Relaxed structures: LiPN2

Films of LiPN2 with (110) faces were cut to different thicknesses. Each has the bulk's composition, and bare surfaces. The in-plane lattice was held at the bulk's, and all atoms relaxed.

The (110) surface of LiPN2 (I-42d), 4.8 Å film, relaxed in PBE (VASP):
12
Lattice="4.8698 0.0028 0 -0.6125 4.8311 0 0 0 16.7451" pbc="T T F"
N 0.007 4.106 6.418
Li 2.483 0.023 6.488
N 3.108 1.996 7.04
P -0.312 2.747 7.04
N 0.647 1.921 8.068
Li 4.701 0.151 8.373
P 2.209 2.346 8.373
N 2.433 3.949 8.677
N 2.67 1.498 9.706
P 1.493 4.796 9.705
Li 4.548 2.368 10.257
N 0.185 4.308 10.327

The (110) surface of LiPN2 (I-42d), 6.4 Å film, relaxed in PBE (VASP):
16
Lattice="4.8698 0.0028 0 -0.6125 4.8311 0 0 0 18.3573" pbc="T T F"
N -0.072 4.038 6.363
Li 1.733 4.823 6.552
P -0.324 2.69 7.036
N 3.125 1.891 7.076
Li 4.592 0.18 7.972
N 0.662 1.874 8.031
P 2.204 2.318 8.375
N 2.368 3.936 8.615
N 2.674 1.52 9.742
P 1.897 4.734 9.982
N 0.356 4.289 10.326
Li 4.286 2.596 10.385
P -0.017 0.275 11.321
N 2.819 4.307 11.281
Li 2.039 2.407 11.805
N 0.234 1.622 11.994

The (110) surface of LiPN2 (I-42d), 8.1 Å film, relaxed in PBE (VASP):
20
Lattice="4.8698 0.0028 0 -0.6125 4.8311 0 0 0 19.9694" pbc="T T F"
N -0.023 4.1 6.395
Li 2.466 0.004 6.599
P -0.342 2.748 7.032
N 3.079 2.005 7.061
N 0.623 1.956 8.093
Li 4.825 0.111 8.275
P 2.189 2.405 8.384
N 2.371 4.02 8.635
N 2.667 1.602 9.748
Li -0.269 2.383 9.985
P 1.845 4.813 9.985
N 0.264 4.4 10.221
N 2.697 4.391 11.334
P -0.593 4.772 11.586
Li 2.016 2.447 11.694
N 0.267 1.552 11.876
P 4.229 2.412 12.937
N -0.083 3.941 12.909
Li 1.824 4.802 13.37
N 2.929 1.925 13.574

The (110) surface of LiPN2 (I-42d), 9.7 Å film, relaxed in PBE (VASP):
24
Lattice="4.8698 0.0028 0 -0.6125 4.8311 0 0 0 21.5816" pbc="T T F"
N -0.056 4.075 6.4
Li 1.825 4.806 6.596
P 4.493 2.725 7.032
N 3.043 1.98 7.052
N 0.587 1.927 8.092
Li 4.793 0.083 8.289
P 2.154 2.373 8.376
N 2.339 3.985 8.642
N 2.64 1.565 9.733
Li 4.565 2.371 10.014
P 1.814 4.779 9.989
N 0.233 4.374 10.235
N 2.668 4.376 11.347
Li 2.131 2.37 11.568
P 4.249 4.781 11.592
N 0.205 1.564 11.848
N -0.096 3.984 12.939
P -0.281 2.372 13.205
Li 2.358 0.082 13.293
N 3.022 1.928 13.49
N 0.608 1.978 14.529
P 2.059 2.723 14.55
Li 4.26 4.808 14.986
N 2.379 4.077 15.182
